Computed properties of WTi3Si3Ge (Pm)

The starting structure is that of TiSi (Pmm2), with 1/4 of the Ti replaced by W and 1/4 of the Si replaced by Ge in one ordered arrangement.

Structure relaxed by r2SCAN in our DFT code. Also run on that structure: PBEsol (VASP). Relaxed separately: PBE (our DFT code).

Computing times, on virtual CPUs of a shared Intel Xeon (Granite Rapids) server
Method | k-points | One run
r2SCAN (our DFT code) | 8×12×5 | 2.2 min on 4 CPUs
r2SCAN (VASP) | 8×12×5 | not given
PBE (our DFT code) | 8×12×5 | 2.6 min on 2 CPUs
PBEsol (VASP) | 8×12×5 | not given
r2SCAN+rVV10 (our DFT code) | 8×12×5 | 1.8 min on 2 CPUs
One run is the wall time to compute the 8-atom cell from scratch, at fixed geometry with those k-points, plus any analysis of its bands, orbitals and charges, which differs between methods.

The density of states is a broadened average over interpolated bands, and can be 20% or more from the value at the Fermi level itself. The k-mesh alone can make changes of about 3% in the density of states, so its trend here is hardly resolved.

The crystal is monoclinic (Pm). Its primitive cell in POSCAR format:
WTi3Si3Ge
1.0
4.8929 0 -0.0078
0 3.018 0
-0.0103 0 8.1457
Si Ti Ge W
3 3 1 1
Direct
0.362 0 0.2498
0.87 0.5 0.7577
0.8825 0.5 0.2433
0.0215 0 0.5005
0.5311 0.5 0.494
0.5243 0.5 0.0051
0.3789 0 0.7494
0.0236 0 0.0002

At 0 K, PBE finds no imaginary vibration at the zone centre.

Property | Method and value
Formation energy (eV/atom) | r2SCAN gives −0.341, PBE gives −0.363
Density of states within 0.4 eV of E_F (states/eV per atom) | r2SCAN gives 0.51, PBE gives 0.59, PBEsol gives 0.59

The machine-learned potential MACE-MPA-0 has no result, as it relaxes the crystal to another structure.